Relaxed structures: In4Al2PSb5

One point defect at a time was put into In4Al2PSb5: Al vacancy (next to 3 P and 1 Sb); Al-on-In antisite (site 1 of 4); P-on-In antisite (site 3 of 4). The perfect cell has 36 atoms. Its lattice was held, and the atoms relaxed.

A neutral Al vacancy (next to 3 P and 1 Sb) in In4Al2PSb5 (P3m1), 36-atom cell, relaxed in PBEsol (VASP):
{"group": "P31m", "cell": {"a": 7.674, "c": 21.987}, "sites": [["Al", "1a", 0, 0, 0.325], ["Al", "2b", "1/3", "2/3", 0.0072], ["Al", "2b", "1/3", "2/3", 0.3242], ["In", "1a", 0, 0, 0.6641], ["In", "2b", "1/3", "2/3", 0.6803], ["In", "3c", 0, 0.6584, 0.4949], ["In", "3c", 0, 0.6659, 0.1495], ["In", "3c", 0, 0.7356, 0.8573], ["P", "3c", 0, 0.6436, 0.0334], ["Sb", "1a", 0, 0, 0.2013], ["Sb", "1a", 0, 0, 0.5373], ["Sb", "1a", 0, 0, 0.9829], ["Sb", "2b", "1/3", "2/3", 0.2018], ["Sb", "2b", "1/3", "2/3", 0.5486], ["Sb", "2b", "1/3", "2/3", 0.8856], ["Sb", "3c", 0, 0.6649, 0.3648], ["Sb", "3c", 0, 0.6821, 0.7255]]}

A neutral Al-on-In antisite (site 1 of 4) in In4Al2PSb5 (P3m1), 36-atom cell, relaxed in PBEsol (VASP):
{"group": "P31m", "cell": {"a": 7.674, "c": 21.987}, "sites": [["Al", "1a", 0, 0, 0.1569], ["Al", "3c", 0, 0.33, 0.327], ["Al", "3c", 0, 0.3336, 0.0197], ["In", "1a", 0, 0, 0.4973], ["In", "1a", 0, 0, 0.8473], ["In", "2b", "1/3", "2/3", 0.1602], ["In", "2b", "1/3", "2/3", 0.4939], ["In", "2b", "1/3", "2/3", 0.8498], ["In", "3c", 0, 0.3354, 0.672], ["P", "1a", 0, 0, 0.048], ["P", "2b", "1/3", "2/3", 0.0433], ["Sb", "1a", 0, 0, 0.3688], ["Sb", "1a", 0, 0, 0.7191], ["Sb", "2b", "1/3", "2/3", 0.365], ["Sb", "2b", "1/3", "2/3", 0.7214], ["Sb", "3c", 0, 0.3177, 0.2052], ["Sb", "3c", 0, 0.3313, 0.8975], ["Sb", "3c", 0, 0.3357, 0.5438]]}

A neutral P-on-In antisite (site 3 of 4) in In4Al2PSb5 (P3m1), 36-atom cell, relaxed in PBEsol (VASP):
{"group": "P31m", "cell": {"a": 7.674, "c": 21.987}, "sites": [["Al", "3c", 0, 0.3303, 0.02], ["Al", "3c", 0, 0.3334, 0.3288], ["In", "1a", 0, 0, 0.1601], ["In", "1a", 0, 0, 0.496], ["In", "2b", "1/3", "2/3", 0.1581], ["In", "2b", "1/3", "2/3", 0.495], ["In", "2b", "1/3", "2/3", 0.8465], ["In", "3c", 0, 0.3275, 0.6713], ["P", "1a", 0, 0, 0.0438], ["P", "1a", 0, 0, 0.853], ["P", "2b", "1/3", "2/3", 0.0413], ["Sb", "1a", 0, 0, 0.3674], ["Sb", "1a", 0, 0, 0.7233], ["Sb", "2b", "1/3", "2/3", 0.367], ["Sb", "2b", "1/3", "2/3", 0.7184], ["Sb", "3c", 0, 0.3168, 0.8972], ["Sb", "3c", 0, 0.3343, 0.5434], ["Sb", "3c", 0, 0.3348, 0.2072]]}
